Relaxed structures: Ti7CN6

The amount of Zr in Ti7CN6 was varied, by putting it in place of one Ti atom (site 2 of 4) in cells of 42 and 14 atoms. In each cell the atoms and the lattice relaxed.

Zr substituting for Ti (site 2 of 4) in Ti7CN6 (R-3m), 4.76% Zr, relaxed in PBEsol:
42
Lattice="-2.5949 -4.4947 -0.0004 -5.1899 0 -0.0009 1.7271 0 -17.1244" pbc="T T T"
Ti -3.463 -2.996 -17.112
Ti -0.868 -1.498 -17.118
Ti -3.463 0 -17.112
N -1.732 -2.996 -15.91
N -4.328 -1.498 -15.911
N -1.732 0 -15.91
Ti -5.193 -2.996 -14.697
Ti -2.597 -1.498 -14.699
Ti -0.003 0 -14.696
N -3.462 -2.996 -13.493
N -0.867 -1.498 -13.492
N -3.462 0 -13.493
Ti -1.733 -2.995 -12.289
Ti -4.326 -1.498 -12.289
Ti -1.733 -0.002 -12.289
N -5.192 -2.996 -11.089
N -2.596 -1.498 -11.093
N -0.002 0 -11.088
Ti -3.458 -2.991 -9.836
Ti -0.873 -1.498 -9.834
Ti -3.458 -0.005 -9.836
C -4.303 -4.455 -8.619
C -1.708 -3.036 -8.619
C -4.372 -1.498 -8.619
Ti -5.192 -2.996 -7.363
Ti -0.002 0 -7.362
Zr -2.596 -1.498 -7.303
N -6.082 -4.45 -6.02
N -3.487 -3.041 -6.02
N -0.815 -1.498 -6.02
Ti -4.315 -4.478 -4.813
Ti -1.72 -3.013 -4.812
Ti -4.346 -1.498 -4.813
N -5.19 -2.996 -3.612
N -2.595 -1.498 -3.612
N -0.001 0 -3.611
Ti -6.058 -4.491 -2.413
Ti -3.463 -3 -2.412
Ti -0.86 -1.498 -2.411
N -1.731 -2.996 -1.195
N -4.324 -1.498 -1.195
N -1.731 -0.001 -1.195

Zr substituting for Ti (site 2 of 4) in Ti7CN6 (R-3m), 4.76% Zr, relaxed in r2SCAN:
42
Lattice="-2.6133 -4.5262 -0.0006 -5.2267 0 -0.0012 1.7384 0 -17.2431" pbc="T T T"
Ti -3.488 -3.018 -17.227
Ti -3.488 0 -17.227
N -1.745 -3.017 -16.021
N -4.361 -1.509 -16.022
N -1.745 -0.001 -16.021
Ti -5.231 -3.015 -14.799
Ti -2.614 -1.509 -14.802
Ti -0.005 -0.002 -14.798
N -3.488 -3.017 -13.587
N -0.874 -1.509 -13.584
N -3.488 0 -13.587
Ti -1.746 -3.014 -12.374
Ti -4.358 -1.509 -12.374
Ti -1.746 -0.003 -12.374
N -5.229 -3.017 -11.171
N -2.615 -1.509 -11.174
N -0.003 -0.001 -11.169
Ti -3.484 -3.013 -9.898
Ti -0.878 -1.509 -9.895
Ti -3.484 -0.004 -9.898
C -4.335 -4.487 -8.678
C -1.722 -3.057 -8.677
C -4.403 -1.509 -8.678
Ti -5.229 -3.017 -7.426
Zr -2.615 -1.509 -7.352
Ti -0.002 0 -7.425
N -6.125 -4.482 -6.059
N -3.511 -3.061 -6.059
N -0.822 -1.509 -6.059
Ti -4.341 -4.501 -4.846
Ti -1.728 -3.043 -4.845
Ti -4.386 -1.509 -4.846
N -5.227 -3.017 -3.637
N -2.614 -1.509 -3.638
N -0.001 0 -3.636
Ti -6.103 -4.518 -2.431
Ti -3.49 -3.025 -2.43
Ti -0.862 -1.509 -2.428
N -1.743 -3.017 -1.203
N -4.355 -1.509 -1.203
N -1.743 -0.001 -1.203
Ti -2.614 -1.509 0

Zr substituting for Ti (site 2 of 4) in Ti7CN6 (R-3m), 14.3% Zr, relaxed in PBEsol:
14
Lattice="-2.6184 -1.5117 0 2.6184 -1.5117 0 0.8728 1.5117 17.2507" pbc="T T T"
Ti 0 0 0.026
N -0.873 -1.512 1.222
Ti 0.873 -1.512 2.429
N 0 0 3.626
Ti -0.873 -1.512 4.821
N 0.873 -1.512 6.01
Ti 0 0 7.271
C -0.873 -1.512 8.456
Zr 0.873 -1.512 9.861
N 0 0 11.296
Ti 1.746 0 12.481
N 0.873 -1.512 13.678
Ti 0 0 14.872
N 1.746 0 16.08

Zr substituting for Ti (site 2 of 4) in Ti7CN6 (R-3m), 14.3% Zr, relaxed in r2SCAN:
14
Lattice="-2.6368 -1.5224 0 2.6368 -1.5224 0 0.8789 1.5224 17.373" pbc="T T T"
Ti 0 0 0.026
N -0.879 -1.522 1.23
Ti 0.879 -1.522 2.446
N 0 0 3.652
Ti -0.879 -1.522 4.856
N 0.879 -1.522 6.048
Ti 0 0 7.332
C -0.879 -1.522 8.518
Zr 0.879 -1.522 9.926
N 0 0 11.376
Ti 1.758 0 12.57
N 0.879 -1.522 13.773
Ti 0 0 14.977
N 1.758 0 16.194
